Cubic Au2CuIn from first principles

Au2CuIn was modelled from Ni2CuSn (Fm-3m) by replacing Ni by Au, then replacing Sn by In.

We optimised the atoms and lattice with plane-wave r2SCAN in VASP, keeping the symmetry. For comparison we relaxed it with PBEsol (VASP) and the machine-learned potential PET-MAD-S 1.6.

Computing times, on virtual CPUs of a shared Intel Xeon server
Method | k-points | One run
r2SCAN (VASP) | 10×10×10 | 3.2 min on 1 CPU
PBEsol (VASP) | 10×10×10 | 35 s on 1 CPU
r2SCAN+rVV10 (VASP) | 10×10×10 | 6.8 min on 1 CPU
PET-MAD-S 1.6 | n/a | under 1 s on 1 CPU
One run is the wall time to compute the 4-atom cell from scratch, at fixed geometry with those k-points, plus any analysis of its bands, orbitals and charges, which differs between methods.

A machine-learned potential finds that this structure, once disturbed, distorts and gains at least 17 meV per atom. The Fermi velocity is from interpolated bands, which at times puts it 10 to 20% too low. The density of states is a broadened average over interpolated bands, and can be 20% or more from the value at the Fermi level itself.

The crystal is cubic (Fm-3m). Its primitive cell in extended XYZ format, in Å:
4
Lattice="3.2416 2.2922 2.2922 3.2416 2.2922 -2.2922 0 4.5844 0" pbc="T T T"
Au 1.621 2.292 0
Au 4.862 6.877 0
Cu 0 0 0
In 3.242 4.584 0

Property | r2SCAN | PBEsol | PET-MAD-S 1.6
Formation energy (eV/atom) | −0.100 | −0.092 | −0.089
Volume per atom (Å³) | 17.03 | 16.61 | 16.94
Bulk modulus (GPa) | n/a | n/a | 117
Density of states at E_F (states/eV per atom) | 0.25 | 0.26 | n/a
Mean Fermi velocity (10⁵ m/s) | 13.9 | 13.3 | n/a

It has no band gap in r2SCAN.

At 0 K, PET-MAD-S 1.6 finds it unstable, with imaginary vibration in a supercell of 32 atoms (down to 34i cm⁻¹).